Relaxed structures: Co4GaSe8

In Co4GaSe8, one Se atom in 16 (4-fold site) was replaced by S or Te. All runs used one cell of 26 atoms, in which the atoms and the lattice relaxed.

Co4GaSe8 (I-4m2), relaxed in r2SCAN:
{"group": "I-4m2", "cell": {"a": 7.104, "c": 10.059}, "sites": [["Co", "8i", 0, 0.2416, 0.3793], ["Ga", "2a", 0, 0, 0], ["Se", "8i", 0, 0.2237, 0.6115], ["Se", "8i", 0, 0.2773, 0.1389]]}

Co4GaSe8 (I-4m2), relaxed in PBEsol:
{"group": "I-4m2", "cell": {"a": 7.049, "c": 9.977}, "sites": [["Co", "8i", 0, 0.2423, 0.3789], ["Ga", "2a", 0, 0, 0], ["Se", "8i", 0, 0.222, 0.6108], ["Se", "8i", 0, 0.2806, 0.1405]]}

Co4GaSe8 (I-4m2), relaxed in r2SCAN+rVV10:
{"group": "I-4m2", "cell": {"a": 7.064, "c": 10.002}, "sites": [["Co", "8i", 0, 0.2418, 0.3792], ["Ga", "2a", 0, 0, 0], ["Se", "8i", 0, 0.2259, 0.6126], ["Se", "8i", 0, 0.2772, 0.1389]]}

Co4GaSe8 (I-4m2), relaxed in HSE03:
{"group": "I-4m2", "cell": {"a": 7.105, "c": 10.039}, "sites": [["Co", "8i", 0, 0.2424, 0.3788], ["Ga", "2a", 0, 0, 0], ["Se", "8i", 0, 0.2228, 0.6117], ["Se", "8i", 0, 0.2777, 0.1387]]}

Co4GaSe8 (I-4m2), relaxed in HSE06:
{"group": "I-4m2", "cell": {"a": 7.098, "c": 10.026}, "sites": [["Co", "8i", 0, 0.2424, 0.3787], ["Ga", "2a", 0, 0, 0], ["Se", "8i", 0, 0.2229, 0.6118], ["Se", "8i", 0, 0.2776, 0.1386]]}

S substituting for Se (4-fold site) in Co4GaSe8 (I-4m2), 1 in 16, relaxed in r2SCAN:
26
Lattice="-5.0016 0 5.0016 -4.9986 -0.017 -4.9986 -0.017 -10.0175 -0.017" pbc="T T T"
Ga -4.926 -0.103 -4.926
Se -3.875 -6.104 -3.875
Co -6.205 -6.234 -3.791
Co -3.796 -3.76 -3.796
Se -6.38 -8.667 -3.628
S -3.593 -1.425 -3.593
Se -8.63 -8.667 -1.378
Se -6.392 -6.419 -1.39
Se -3.621 -3.615 -1.396
Se -1.378 -1.39 -1.378
Co -3.811 -1.213 -1.272
Se -3.883 -8.895 -1.15
Co -6.22 -8.827 -1.218
Co -8.793 -6.234 -1.203
Co -1.219 -3.798 -1.219
Se -1.131 -6.129 -1.131
Se -6.151 -1.147 -1.149
Ga -5.007 -5.015 -0.005
Se -6.152 -8.895 1.118
Se -1.134 -3.879 1.118
Se -3.931 -1.119 1.071
Co -3.811 -8.812 1.191
Co -6.273 -1.213 1.191
Se -3.617 -6.413 1.385
Se -6.397 -3.615 1.381
Se -3.884 -3.879 3.867

S substituting for Se (4-fold site) in Co4GaSe8 (I-4m2), 1 in 16, relaxed in PBEsol:
26
Lattice="-4.9586 0 4.9586 -4.9577 -0.0094 -4.9577 -0.0094 -9.9358 -0.0094" pbc="T T T"
Ga -4.872 -0.102 -4.872
Co -6.155 -6.18 -3.758
Se -3.849 -6.033 -3.849
Co -3.759 -3.708 -3.759
Se -6.338 -8.574 -3.582
S -3.535 -1.431 -3.535
Se -8.541 -8.574 -1.379
Se -6.353 -6.376 -1.395
Se -3.57 -3.567 -1.394
Se -1.376 -1.391 -1.376
Co -3.77 -1.201 -1.268
Co -6.169 -8.741 -1.211
Co -8.717 -6.18 -1.197
Co -1.206 -3.764 -1.206
Se -3.855 -8.826 -1.131
Se -1.115 -6.074 -1.115
Se -6.087 -1.12 -1.129
Ga -4.962 -4.972 -0.004
Se -6.09 -8.826 1.104
Se -1.115 -3.852 1.107
Se -3.905 -1.105 1.054
Co -3.771 -8.74 1.187
Co -6.227 -1.201 1.189
Se -3.569 -6.377 1.389
Se -6.353 -3.567 1.388
Se -3.851 -3.852 3.844

S substituting for Se (4-fold site) in Co4GaSe8 (I-4m2), 1 in 16, relaxed in r2SCAN+rVV10:
26
Lattice="-4.9748 0 4.9748 -4.9679 -0.021 -4.9679 -0.021 -9.9601 -0.021" pbc="T T T"
Ga -4.896 -0.106 -4.896
Co -6.172 -6.204 -3.769
Se -3.843 -6.082 -3.843
Co -3.773 -3.739 -3.773
Se -6.345 -8.622 -3.609
S -3.571 -1.421 -3.571
Se -8.584 -8.622 -1.37
Se -6.357 -6.386 -1.382
Se -3.601 -3.597 -1.386
Se -1.37 -1.382 -1.37
Co -3.787 -1.209 -1.266
Co -6.187 -8.779 -1.212
Se -3.852 -8.835 -1.157
Co -8.744 -6.204 -1.197
Co -1.213 -3.778 -1.213
Se -6.126 -1.155 -1.151
Se -1.138 -6.107 -1.138
Ga -4.982 -4.986 -0.007
Se -6.132 -8.835 1.123
Se -1.141 -3.845 1.122
Se -3.9 -1.123 1.074
Co -3.792 -8.76 1.183
Co -6.241 -1.209 1.187
Se -3.6 -6.375 1.375
Se -6.361 -3.597 1.374
Se -3.852 -3.845 3.834

S substituting for Se (4-fold site) in Co4GaSe8 (I-4m2), 1 in 16, relaxed in HSE06:
26
Lattice="-4.9977 0 4.9977 -4.9915 -0.0156 -4.9915 -0.0156 -9.9848 -0.0156" pbc="T T T"
Ga -4.917 -0.096 -4.917
Se -3.875 -6.083 -3.875
Co -6.206 -6.217 -3.786
Co -3.787 -3.741 -3.787
Se -6.371 -8.638 -3.62
S -3.586 -1.414 -3.586
Se -8.618 -8.638 -1.374
Se -6.387 -6.392 -1.389
Se -3.616 -3.608 -1.394
Se -1.375 -1.382 -1.375
Co -3.793 -1.217 -1.262
Co -6.217 -8.786 -1.219
Co -8.784 -6.217 -1.208
Co -1.222 -3.781 -1.222
Se -3.884 -8.863 -1.14
Se -1.13 -6.115 -1.13
Se -6.133 -1.138 -1.135
Ga -5.003 -4.998 -0.005
Se -6.138 -8.863 1.114
Se -1.132 -3.864 1.112
Se -3.926 -1.125 1.072
Co -3.8 -8.784 1.198
Co -6.26 -1.217 1.205
Se -3.614 -6.389 1.383
Se -6.392 -3.608 1.382
Se -3.885 -3.864 3.865

Te substituting for Se (4-fold site) in Co4GaSe8 (I-4m2), 1 in 16, relaxed in r2SCAN:
26
Lattice="-5.0466 0 5.0466 -5.0623 0.0084 -5.0623 0.0084 -10.1347 0.0084" pbc="T T T"
Se -3.926 -6.248 -3.926
Co -6.263 -6.281 -3.83
Co -3.844 -3.901 -3.844
Te -3.697 -1.382 -3.697
Se -6.442 -6.469 -1.396
Se -3.655 -3.673 -1.396
Se -1.431 -1.413 -1.431
Co -6.264 -8.917 -1.217
Co -8.876 -6.281 -1.217
Co -1.218 -3.84 -1.218
Co -3.843 -1.225 -1.168
Se -3.927 -9.022 -1.1
Se -1.104 -6.181 -1.104
Se -6.181 -1.115 -1.134
Ga -0.119 -10.004 -0.119
Ga -5.042 -5.081 0.005
Se -6.147 -9.022 1.12
Se -1.118 -3.956 1.12
Co -3.811 -8.906 1.236
Co -6.215 -1.225 1.203
Se -3.866 -1.111 1.18
Se -1.414 -8.69 1.412
Se -3.641 -6.46 1.406
Se -6.443 -3.673 1.392
Se -3.635 -8.69 3.633
Se -3.927 -3.956 3.928

Te substituting for Se (4-fold site) in Co4GaSe8 (I-4m2), 1 in 16, relaxed in PBEsol:
26
Lattice="-5.002 0 5.002 -5.0167 -0.0027 -5.0167 -0.0027 -10.0653 -0.0027" pbc="T T T"
Se -3.904 -6.196 -3.904
Co -6.22 -6.248 -3.796
Co -3.804 -3.875 -3.804
Te -3.661 -1.386 -3.661
Se -6.406 -6.453 -1.404
Se -3.611 -3.635 -1.404
Se -1.437 -1.431 -1.437
Co -6.22 -8.864 -1.218
Co -8.798 -6.248 -1.218
Co -1.216 -3.81 -1.216
Co -3.81 -1.236 -1.157
Se -3.906 -8.981 -1.089
Se -1.092 -6.129 -1.092
Se -6.123 -1.105 -1.121
Ga -0.143 -9.926 -0.143
Ga -5.005 -5.054 -0.003
Se -6.091 -8.981 1.096
Se -1.105 -3.939 1.099
Co -3.781 -8.846 1.221
Co -6.159 -1.236 1.192
Se -3.834 -1.099 1.168
Se -1.422 -8.611 1.411
Se -3.599 -6.437 1.403
Se -6.406 -3.635 1.391
Se -3.591 -8.611 3.58
Se -3.903 -3.939 3.897

Te substituting for Se (4-fold site) in Co4GaSe8 (I-4m2), 1 in 16, relaxed in r2SCAN+rVV10:
26
Lattice="-5.0144 0 5.0144 -5.0338 0.0132 -5.0338 0.0132 -10.0779 0.0132" pbc="T T T"
Se -3.886 -6.222 -3.886
Co -6.221 -6.24 -3.8
Co -3.822 -3.875 -3.822
Te -3.681 -1.368 -3.681
Se -6.397 -6.43 -1.383
Se -3.634 -3.651 -1.389
Se -1.426 -1.405 -1.426
Co -6.224 -8.864 -1.21
Co -8.814 -6.24 -1.207
Co -1.212 -3.811 -1.212
Co -3.824 -1.22 -1.164
Se -3.888 -8.961 -1.1
Se -1.101 -6.152 -1.101
Se -6.16 -1.117 -1.146
Ga -0.117 -9.946 -0.117
Ga -5.005 -5.052 0.009
Se -6.114 -8.961 1.126
Se -1.123 -3.921 1.124
Co -3.779 -8.855 1.235
Co -6.178 -1.22 1.19
Se -3.829 -1.115 1.185
Se -1.398 -8.639 1.409
Se -3.613 -6.422 1.402
Se -6.403 -3.651 1.38
Se -3.605 -8.639 3.616
Se -3.89 -3.921 3.891

Te substituting for Se (4-fold site) in Co4GaSe8 (I-4m2), 1 in 16, relaxed in HSE03:
26
Lattice="-5.0464 0 5.0464 -5.0636 0.0131 -5.0636 0.0131 -10.1165 0.0131" pbc="T T T"
Se -3.937 -6.234 -3.937
Se -6.167 -3.932 -3.941
Co -6.277 -6.272 -3.831
Co -3.833 -3.892 -3.833
Te -3.694 -1.375 -3.694
Se -6.448 -6.453 -1.402
Se -3.647 -3.664 -1.395
Se -1.425 -1.409 -1.425
Co -6.266 -8.89 -1.22
Co -8.877 -6.272 -1.23
Co -1.214 -3.832 -1.214
Co -3.83 -1.225 -1.169
Se -3.928 -9.006 -1.1
Se -1.102 -6.174 -1.102
Se -8.987 -3.932 -1.121
Se -6.169 -1.111 -1.122
Ga -0.107 -9.989 -0.107
Ga -5.045 -5.064 0.001
Se -6.146 -9.006 1.118
Co -3.809 -8.874 1.238
Co -6.215 -1.225 1.217
Se -3.871 -1.104 1.176
Se -1.414 -8.678 1.416
Se -3.642 -6.443 1.405
Se -6.441 -3.664 1.4
Se -3.631 -8.678 3.632

Te substituting for Se (4-fold site) in Co4GaSe8 (I-4m2), 1 in 16, relaxed in HSE06:
26
Lattice="-5.0396 0 5.0396 -5.0594 0.0145 -5.0594 0.0145 -10.1057 0.0145" pbc="T T T"
Se -3.932 -6.227 -3.932
Se -6.162 -3.925 -3.937
Co -6.27 -6.264 -3.827
Co -3.829 -3.886 -3.829
Te -3.692 -1.372 -3.692
Se -6.44 -6.444 -1.4
Se -3.644 -3.66 -1.393
Se -1.423 -1.406 -1.423
Co -6.26 -8.88 -1.22
Co -8.866 -6.264 -1.23
Co -1.213 -3.826 -1.213
Co -3.827 -1.223 -1.168
Se -3.923 -8.996 -1.099
Se -1.099 -6.167 -1.099
Se -8.977 -3.925 -1.122
Se -6.165 -1.11 -1.125
Ga -0.104 -9.98 -0.104
Ga -5.039 -5.059 0.001
Se -6.138 -8.996 1.117
Co -3.802 -8.864 1.237
Co -6.208 -1.223 1.213
Se -3.864 -1.103 1.175
Se -1.411 -8.669 1.414
Se -3.637 -6.434 1.402
Se -6.433 -3.66 1.396
Se -3.625 -8.669 3.629
